Relaxed structures: Ta5Ru6Pt

Films of Ta5Ru6Pt were cut with (001) or (010) faces. Each has the bulk's composition, and bare surfaces. Indices refer to the conventional cell of the ordered crystal (Immm). On the cubic axes of the simpler crystal in which Ta and Pt aren't told apart, (001) is of the type {110} and (010) is of the type {100}. The in-plane lattice was held at the bulk's, and all atoms relaxed.

Ta5Ru6Pt (Immm), relaxed in PBEsol:
{"group": "Immm", "cell": {"a": 4.254, "b": 6.81, "c": 12.684}, "sites": [["Pt", "2d", 0, 0.5, 0], ["Ru", "4h", 0, 0.2805, 0.5], ["Ru", "8l", 0, 0.2315, 0.1692], ["Ta", "2a", 0, 0, 0], ["Ta", "4i", 0, 0, 0.3566], ["Ta", "4j", 0, 0.5, 0.3199]]}

The (001) surface of Ta5Ru6Pt (Immm), 12.7 Å film, relaxed in r2SCAN:
24
Lattice="6.8138 0 0 0 4.2849 0 0 0 23.9114" pbc="T T F"
Ta 3.407 0 6.431
Ru 1.838 2.142 6.717
Ru 4.976 2.142 6.717
Ta 0 0 6.989
Ta 3.407 2.142 8.679
Ru 1.912 0 8.797
Ru 4.902 0 8.797
Pt 0 2.142 8.774
Ta 0 0 10.632
Ru 1.821 2.142 10.926
Ru 4.993 2.142 10.926
Ta 3.407 0 11.033
Ta 0 2.142 12.878
Ru 1.586 0 12.986
Ru 5.227 0 12.986
Ta 3.407 2.142 13.28
Pt 3.407 0 15.137
Ru 1.495 2.142 15.114
Ru 5.319 2.142 15.114
Ta 0 0 15.232
Ta 3.407 2.142 16.923
Ru 1.569 0 17.195
Ru 5.245 0 17.195
Ta 0 2.142 17.48

The (001) surface of Ta5Ru6Pt (Immm), 12.7 Å film, relaxed in PBEsol:
24
Lattice="6.8096 0 0 0 4.2536 0 0 0 23.9114" pbc="T T F"
Ta 3.405 0 6.476
Ru 1.831 2.127 6.753
Ru 4.979 2.127 6.753
Ta 0 0 7.015
Ta 3.405 2.127 8.708
Ru 1.907 0 8.816
Ru 4.902 0 8.816
Pt 0 2.127 8.806
Ta 0 0 10.637
Ru 1.817 2.127 10.928
Ru 4.993 2.127 10.928
Ta 3.405 0 11.047
Ta 0 2.127 12.865
Ru 1.588 0 12.983
Ru 5.222 0 12.983
Ta 3.405 2.127 13.274
Pt 3.405 0 15.106
Ru 1.498 2.127 15.096
Ru 5.312 2.127 15.096
Ta 0 0 15.203
Ta 3.405 2.127 16.896
Ru 1.574 0 17.158
Ru 5.235 0 17.158
Ta 0 2.127 17.436

The (010) surface of Ta5Ru6Pt (Immm), 10.2 Å film, relaxed in r2SCAN:
36
Lattice="12.7726 0 0 0 4.2849 0 0 0 22.9636" pbc="T T F"
Ru 6.386 0 6.675
Ru 3.981 2.142 6.821
Ru 8.792 2.142 6.821
Ta 6.386 2.142 7.966
Pt 0 0 8.139
Ta 4.086 0 8.078
Ta 8.687 0 8.078
Ta 1.76 2.142 8.109
Ta 11.013 2.142 8.109
Ru 6.386 0 9.554
Ru 4.24 2.142 9.719
Ru 8.532 2.142 9.719
Ru 2.185 0 9.906
Ru 10.588 0 9.906
Ru 0 2.142 9.991
Ta 0 0 11.482
Ta 4.559 0 11.482
Ta 8.214 0 11.482
Ta 2.299 2.142 11.482
Pt 6.386 2.142 11.482
Ta 10.474 2.142 11.482
Ru 0 2.142 12.972
Ru 2.185 0 13.057
Ru 10.588 0 13.057
Ru 4.24 2.142 13.245
Ru 8.532 2.142 13.245
Ru 6.386 0 13.409
Pt 0 0 14.824
Ta 4.086 0 14.886
Ta 8.687 0 14.886
Ta 1.76 2.142 14.855
Ta 11.013 2.142 14.855
Ta 6.386 2.142 14.998
Ru 3.981 2.142 16.142
Ru 8.792 2.142 16.142
Ru 6.386 0 16.289

The (010) surface of Ta5Ru6Pt (Immm), 10.2 Å film, relaxed in PBEsol:
36
Lattice="12.6839 0 0 0 4.2536 0 0 0 22.9636" pbc="T T F"
Ru 6.342 0 6.67
Ru 3.956 2.127 6.806
Ru 8.728 2.127 6.806
Ta 6.342 2.127 7.957
Ta 4.06 0 8.07
Ta 8.624 0 8.07
Ta 1.759 2.127 8.112
Ta 10.925 2.127 8.112
Pt 0 0 8.15
Ru 6.342 0 9.557
Ru 4.211 2.127 9.705
Ru 8.473 2.127 9.705
Ru 2.164 0 9.898
Ru 10.52 0 9.898
Ru 0 2.127 9.99
Ta 0 0 11.482
Ta 4.53 0 11.482
Ta 8.154 0 11.482
Ta 2.298 2.127 11.482
Pt 6.342 2.127 11.482
Ta 10.386 2.127 11.482
Ru 0 2.127 12.973
Ru 2.164 0 13.066
Ru 10.52 0 13.066
Ru 4.211 2.127 13.258
Ru 8.473 2.127 13.258
Ru 6.342 0 13.407
Pt 0 0 14.814
Ta 4.06 0 14.894
Ta 8.624 0 14.894
Ta 1.759 2.127 14.852
Ta 10.925 2.127 14.852
Ta 6.342 2.127 15.007
Ru 3.956 2.127 16.158
Ru 8.728 2.127 16.158
Ru 6.342 0 16.293
